Relaxed structures: Mg2CdZnO4

Biaxial strain was applied to Mg2CdZnO4 in the (0001) plane. Positive strain is tensile. Indices refer to the conventional cell of the ordered crystal (P3m1). The atoms and the rest of the lattice relaxed, so that the only stress is the imposed one.

Mg2CdZnO4 (P3m1), relaxed in PBEsol (VASP):
{"group": "P3m1", "cell": {"a": 3.329, "c": 10.759}, "sites": [["Cd", "1c", "2/3", "1/3", 0.2443], ["Mg", "1b", "1/3", "2/3", 0.5156], ["Mg", "1c", "2/3", "1/3", 0.7524], ["O", "1b", "1/3", "2/3", 0.333], ["O", "1b", "1/3", "2/3", 0.8019], ["O", "1c", "2/3", "1/3", 0.0379], ["O", "1c", "2/3", "1/3", 0.5695], ["Zn", "1b", "1/3", "2/3", 0.9848]]}

Mg2CdZnO4 (P3m1), relaxed in PBEsol+D4 (our DFT code):
{"group": "P3m1", "cell": {"a": 3.312, "c": 10.695}, "sites": [["Cd", "1c", "2/3", "1/3", 0.2439], ["Mg", "1b", "1/3", "2/3", 0.5153], ["Mg", "1c", "2/3", "1/3", 0.7528], ["O", "1b", "1/3", "2/3", 0.3322], ["O", "1b", "1/3", "2/3", 0.8024], ["O", "1c", "2/3", "1/3", 0.038], ["O", "1c", "2/3", "1/3", 0.5694], ["Zn", "1b", "1/3", "2/3", 0.9854]]}

Mg2CdZnO4 (P3m1), relaxed in optPBE-vdW (VASP):
{"group": "P3m1", "cell": {"a": 3.366, "c": 10.93}, "sites": [["Cd", "1c", "2/3", "1/3", 0.2452], ["Mg", "1b", "1/3", "2/3", 0.5159], ["Mg", "1c", "2/3", "1/3", 0.7509], ["O", "1b", "1/3", "2/3", 0.335], ["O", "1b", "1/3", "2/3", 0.8004], ["O", "1c", "2/3", "1/3", 0.0386], ["O", "1c", "2/3", "1/3", 0.5696], ["Zn", "1b", "1/3", "2/3", 0.9837]]}

Mg2CdZnO4 (P3m1), relaxed in r2SCAN+D4 (our DFT code):
{"group": "P3m1", "cell": {"a": 3.315, "c": 10.727}, "sites": [["Cd", "1c", "2/3", "1/3", 0.2445], ["Mg", "1b", "1/3", "2/3", 0.5154], ["Mg", "1c", "2/3", "1/3", 0.752], ["O", "1b", "1/3", "2/3", 0.3333], ["O", "1b", "1/3", "2/3", 0.802], ["O", "1c", "2/3", "1/3", 0.038], ["O", "1c", "2/3", "1/3", 0.5694], ["Zn", "1b", "1/3", "2/3", 0.9848]]}

Mg2CdZnO4 (P3m1), relaxed in vdW-DF-cx (SIESTA):
{"group": "P3m1", "cell": {"a": 3.372, "c": 10.765}, "sites": [["Cd", "1c", "2/3", "1/3", 0.2448], ["Mg", "1b", "1/3", "2/3", 0.5157], ["Mg", "1c", "2/3", "1/3", 0.7541], ["O", "1b", "1/3", "2/3", 0.3304], ["O", "1b", "1/3", "2/3", 0.802], ["O", "1c", "2/3", "1/3", 0.0373], ["O", "1c", "2/3", "1/3", 0.569], ["Zn", "1b", "1/3", "2/3", 0.9862]]}

Mg2CdZnO4 (P3m1), -1.2% biaxial strain in the (0001) plane, relaxed in r2SCAN (our DFT code):
{"group": "P3m1", "cell": {"a": 3.285, "c": 10.88}, "sites": [["Cd", "1c", "2/3", "1/3", 0.243], ["Mg", "1b", "1/3", "2/3", 0.5141], ["Mg", "1c", "2/3", "1/3", 0.7506], ["O", "1b", "1/3", "2/3", 0.3345], ["O", "1b", "1/3", "2/3", 0.8034], ["O", "1c", "2/3", "1/3", 0.0399], ["O", "1c", "2/3", "1/3", 0.5704], ["Zn", "1b", "1/3", "2/3", 0.9836]]}

Mg2CdZnO4 (P3m1), -1.2% biaxial strain in the (0001) plane, relaxed in PBEsol (VASP):
{"group": "P3m1", "cell": {"a": 3.29, "c": 10.893}, "sites": [["Cd", "1c", "2/3", "1/3", 0.2424], ["Mg", "1b", "1/3", "2/3", 0.5141], ["Mg", "1c", "2/3", "1/3", 0.7509], ["O", "1b", "1/3", "2/3", 0.3344], ["O", "1b", "1/3", "2/3", 0.8034], ["O", "1c", "2/3", "1/3", 0.0398], ["O", "1c", "2/3", "1/3", 0.5706], ["Zn", "1b", "1/3", "2/3", 0.9837]]}

Mg2CdZnO4 (P3m1), -1.2% biaxial strain in the (0001) plane, relaxed in PBEsol+D4 (our DFT code):
{"group": "P3m1", "cell": {"a": 3.273, "c": 10.83}, "sites": [["Cd", "1c", "2/3", "1/3", 0.2422], ["Mg", "1b", "1/3", "2/3", 0.5139], ["Mg", "1c", "2/3", "1/3", 0.7513], ["O", "1b", "1/3", "2/3", 0.3336], ["O", "1b", "1/3", "2/3", 0.8039], ["O", "1c", "2/3", "1/3", 0.0399], ["O", "1c", "2/3", "1/3", 0.5705], ["Zn", "1b", "1/3", "2/3", 0.9842]]}

Mg2CdZnO4 (P3m1), -1.2% biaxial strain in the (0001) plane, relaxed in optPBE-vdW (VASP):
{"group": "P3m1", "cell": {"a": 3.326, "c": 11.052}, "sites": [["Cd", "1c", "2/3", "1/3", 0.2435], ["Mg", "1b", "1/3", "2/3", 0.5147], ["Mg", "1c", "2/3", "1/3", 0.7497], ["O", "1b", "1/3", "2/3", 0.3363], ["O", "1b", "1/3", "2/3", 0.8017], ["O", "1c", "2/3", "1/3", 0.0402], ["O", "1c", "2/3", "1/3", 0.5706], ["Zn", "1b", "1/3", "2/3", 0.9826]]}

Mg2CdZnO4 (P3m1), -1.2% biaxial strain in the (0001) plane, relaxed in vdW-DF-cx (SIESTA):
{"group": "P3m1", "cell": {"a": 3.331, "c": 10.914}, "sites": [["Cd", "1c", "2/3", "1/3", 0.2431], ["Mg", "1b", "1/3", "2/3", 0.514], ["Mg", "1c", "2/3", "1/3", 0.7524], ["O", "1b", "1/3", "2/3", 0.332], ["O", "1b", "1/3", "2/3", 0.8035], ["O", "1c", "2/3", "1/3", 0.0395], ["O", "1c", "2/3", "1/3", 0.5701], ["Zn", "1b", "1/3", "2/3", 0.9848]]}

Mg2CdZnO4 (P3m1), +1.2% biaxial strain in the (0001) plane, relaxed in r2SCAN (our DFT code):
{"group": "P3m1", "cell": {"a": 3.365, "c": 10.607}, "sites": [["Cd", "1c", "2/3", "1/3", 0.2467], ["Mg", "1b", "1/3", "2/3", 0.517], ["Mg", "1c", "2/3", "1/3", 0.7535], ["O", "1b", "1/3", "2/3", 0.3316], ["O", "1b", "1/3", "2/3", 0.8004], ["O", "1c", "2/3", "1/3", 0.036], ["O", "1c", "2/3", "1/3", 0.5682], ["Zn", "1b", "1/3", "2/3", 0.986]]}

Mg2CdZnO4 (P3m1), +1.2% biaxial strain in the (0001) plane, relaxed in PBEsol (VASP):
{"group": "P3m1", "cell": {"a": 3.369, "c": 10.611}, "sites": [["Cd", "1c", "2/3", "1/3", 0.2463], ["Mg", "1b", "1/3", "2/3", 0.5172], ["Mg", "1c", "2/3", "1/3", 0.754], ["O", "1b", "1/3", "2/3", 0.3314], ["O", "1b", "1/3", "2/3", 0.8002], ["O", "1c", "2/3", "1/3", 0.0358], ["O", "1c", "2/3", "1/3", 0.5683], ["Zn", "1b", "1/3", "2/3", 0.9861]]}

Mg2CdZnO4 (P3m1), +1.2% biaxial strain in the (0001) plane, relaxed in optPBE-vdW (VASP):
{"group": "P3m1", "cell": {"a": 3.407, "c": 10.797}, "sites": [["Cd", "1c", "2/3", "1/3", 0.2471], ["Mg", "1b", "1/3", "2/3", 0.5173], ["Mg", "1c", "2/3", "1/3", 0.7523], ["O", "1b", "1/3", "2/3", 0.3336], ["O", "1b", "1/3", "2/3", 0.799], ["O", "1c", "2/3", "1/3", 0.0367], ["O", "1c", "2/3", "1/3", 0.5685], ["Zn", "1b", "1/3", "2/3", 0.9848]]}

Mg2CdZnO4 (P3m1), +1.2% biaxial strain in the (0001) plane, relaxed in vdW-DF-cx (SIESTA):
{"group": "P3m1", "cell": {"a": 3.412, "c": 10.605}, "sites": [["Cd", "1c", "2/3", "1/3", 0.2469], ["Mg", "1b", "1/3", "2/3", 0.5175], ["Mg", "1c", "2/3", "1/3", 0.7558], ["O", "1b", "1/3", "2/3", 0.3288], ["O", "1b", "1/3", "2/3", 0.8001], ["O", "1c", "2/3", "1/3", 0.035], ["O", "1c", "2/3", "1/3", 0.5676], ["Zn", "1b", "1/3", "2/3", 0.9876]]}

Mg2CdZnO4 (P3m1), +2.4% biaxial strain in the (0001) plane, relaxed in r2SCAN (our DFT code):
{"group": "P3m1", "cell": {"a": 3.405, "c": 10.44}, "sites": [["Cd", "1c", "2/3", "1/3", 0.2491], ["Mg", "1b", "1/3", "2/3", 0.519], ["Mg", "1c", "2/3", "1/3", 0.7554], ["O", "1b", "1/3", "2/3", 0.3299], ["O", "1b", "1/3", "2/3", 0.7984], ["O", "1c", "2/3", "1/3", 0.0335], ["O", "1c", "2/3", "1/3", 0.5669], ["Zn", "1b", "1/3", "2/3", 0.9872]]}

Mg2CdZnO4 (P3m1), +2.4% biaxial strain in the (0001) plane, relaxed in PBEsol (VASP):
{"group": "P3m1", "cell": {"a": 3.409, "c": 10.44}, "sites": [["Cd", "1c", "2/3", "1/3", 0.2487], ["Mg", "1b", "1/3", "2/3", 0.5193], ["Mg", "1c", "2/3", "1/3", 0.7559], ["O", "1b", "1/3", "2/3", 0.3297], ["O", "1b", "1/3", "2/3", 0.7981], ["O", "1c", "2/3", "1/3", 0.0333], ["O", "1c", "2/3", "1/3", 0.567], ["Zn", "1b", "1/3", "2/3", 0.9873]]}

Mg2CdZnO4 (P3m1), +2.4% biaxial strain in the (0001) plane, relaxed in optPBE-vdW (VASP):
{"group": "P3m1", "cell": {"a": 3.447, "c": 10.644}, "sites": [["Cd", "1c", "2/3", "1/3", 0.2492], ["Mg", "1b", "1/3", "2/3", 0.5191], ["Mg", "1c", "2/3", "1/3", 0.754], ["O", "1b", "1/3", "2/3", 0.332], ["O", "1b", "1/3", "2/3", 0.7972], ["O", "1c", "2/3", "1/3", 0.0345], ["O", "1c", "2/3", "1/3", 0.5674], ["Zn", "1b", "1/3", "2/3", 0.986]]}

Mg2CdZnO4 (P3m1), +2.4% biaxial strain in the (0001) plane, relaxed in vdW-DF-cx (SIESTA):
{"group": "P3m1", "cell": {"a": 3.453, "c": 10.386}, "sites": [["Cd", "1c", "2/3", "1/3", 0.2498], ["Mg", "1b", "1/3", "2/3", 0.5206], ["Mg", "1c", "2/3", "1/3", 0.7586], ["O", "1b", "1/3", "2/3", 0.3268], ["O", "1b", "1/3", "2/3", 0.7972], ["O", "1c", "2/3", "1/3", 0.0314], ["O", "1c", "2/3", "1/3", 0.5662], ["Zn", "1b", "1/3", "2/3", 0.9888]]}

Mg2CdZnO4 (P3m1), +2.4% biaxial strain in the (0001) plane, other dimensions held, relaxed in r2SCAN (our DFT code):
{"group": "P3m1", "cell": {"a": 3.405, "c": 10.751}, "sites": [["Cd", "1c", "2/3", "1/3", 0.2472], ["Mg", "1b", "1/3", "2/3", 0.5159], ["Mg", "1c", "2/3", "1/3", 0.7532], ["O", "1b", "1/3", "2/3", 0.3308], ["O", "1b", "1/3", "2/3", 0.8012], ["O", "1c", "2/3", "1/3", 0.0369], ["O", "1c", "2/3", "1/3", 0.5683], ["Zn", "1b", "1/3", "2/3", 0.9858]]}

Mg2CdZnO4 (P3m1), +2.4% biaxial strain in the (0001) plane, other dimensions held, relaxed in PBEsol (VASP):
{"group": "P3m1", "cell": {"a": 3.409, "c": 10.758}, "sites": [["Cd", "1c", "2/3", "1/3", 0.2468], ["Mg", "1b", "1/3", "2/3", 0.5162], ["Mg", "1c", "2/3", "1/3", 0.7537], ["O", "1b", "1/3", "2/3", 0.3307], ["O", "1b", "1/3", "2/3", 0.8011], ["O", "1c", "2/3", "1/3", 0.0367], ["O", "1c", "2/3", "1/3", 0.5685], ["Zn", "1b", "1/3", "2/3", 0.9859]]}

Mg2CdZnO4 (P3m1), +2.4% biaxial strain in the (0001) plane, other dimensions held, relaxed in optPBE-vdW (VASP):
{"group": "P3m1", "cell": {"a": 3.447, "c": 10.931}, "sites": [["Cd", "1c", "2/3", "1/3", 0.2478], ["Mg", "1b", "1/3", "2/3", 0.5165], ["Mg", "1c", "2/3", "1/3", 0.752], ["O", "1b", "1/3", "2/3", 0.333], ["O", "1b", "1/3", "2/3", 0.7995], ["O", "1c", "2/3", "1/3", 0.0374], ["O", "1c", "2/3", "1/3", 0.5686], ["Zn", "1b", "1/3", "2/3", 0.9847]]}

Mg2CdZnO4 (P3m1), +2.4% biaxial strain in the (0001) plane, other dimensions held, relaxed in vdW-DF-cx (SIESTA):
{"group": "P3m1", "cell": {"a": 3.453, "c": 10.769}, "sites": [["Cd", "1c", "2/3", "1/3", 0.2473], ["Mg", "1b", "1/3", "2/3", 0.5164], ["Mg", "1c", "2/3", "1/3", 0.7556], ["O", "1b", "1/3", "2/3", 0.3281], ["O", "1b", "1/3", "2/3", 0.8011], ["O", "1c", "2/3", "1/3", 0.0359], ["O", "1c", "2/3", "1/3", 0.568], ["Zn", "1b", "1/3", "2/3", 0.987]]}
